Trigonal Co5Ag3 from first principles

The starting structure is that of Co (P6_3/mmc), with 3/8 of the Co replaced by Ag in one ordered arrangement.

Our DFT code relaxed the cell in r2SCAN, with our DFT code's soft PAW datasets, plane waves to 500 eV, Gaussian smearing of 0.1 eV. A copy was also relaxed with PBEsol (our DFT code) and the machine-learned potential PET-OMat-S.

Computing times, on virtual CPUs of a shared AMD EPYC server
Method | k-points | One run
r2SCAN (our DFT code) | 17×17×2 | 71 s on 4 CPUs
r2SCAN (VASP) | 17×17×2 | not given
PBEsol (our DFT code) | 17×17×2 | 1.8 min on 1 CPU
r2SCAN+SOC (VASP) | 17×17×2 | not given
rMS-RPBEl (VASP) | 17×17×2 | not given
LAK (VASP) | 17×17×2 | not given
HSE06 (our DFT code) | 16×16×2 | 2.8 min on 16 CPUs
PET-OMat-S | n/a | under 1 s on 1 CPU
PBEsol+DMFT (w2dynamics) | 18×18×2 | not given
One run is the wall time to compute the 8-atom cell from scratch, at fixed geometry with those k-points, plus any analysis of its bands, orbitals and charges, which differs between methods. DMFT's k-points and times are for primitive cells, which can have fewer atoms, and one run covers its bands and all the iterations of its loop.

r2SCAN tends to overstate a metal's moments. The density of states is a broadened average over interpolated bands, and can be 20% or more from the value at the Fermi level itself. The spins were started parallel, and another order may lie lower.

{"space_group": "P3m1 (No. 156)", "abc_angstrom": [2.655, 2.655, 17.549], "angles": [90, 90, 120], "sites": [["Co", "1b", 0.3333, 0.6667, 0.1476], ["Co", "1a", 0, 0, 0.2542], ["Co", "1c", 0.6667, 0.3333, 0.3678], ["Co", "1a", 0, 0, 0.4733], ["Co", "1c", 0.6667, 0.3333, 0.8835], ["Ag", "1a", 0, 0, 0.0153], ["Ag", "1b", 0.3333, 0.6667, 0.606], ["Ag", "1a", 0, 0, 0.7522]]}

Property | Method and value
Formation energy (eV/atom) | r2SCAN gives 0.280, PBEsol gives 0.300, PET-OMat-S gives 0.282
Bulk modulus (GPa) | PBEsol gives 170, PET-OMat-S gives 137
Density of states within 0.4 eV of E_F (states/eV per atom) | r2SCAN gives 0.71, PBEsol gives 0.92
Shear modulus (GPa) | PBEsol gives 55, PET-OMat-S gives 46

The hybrid HSE06 in our DFT code disagrees on the density of states within 0.4 eV of E_F, giving 0.31 states/eV per atom.

At 0 K, PBEsol finds no imaginary vibration at the zone centre. In r2SCAN it is unstable against its elements.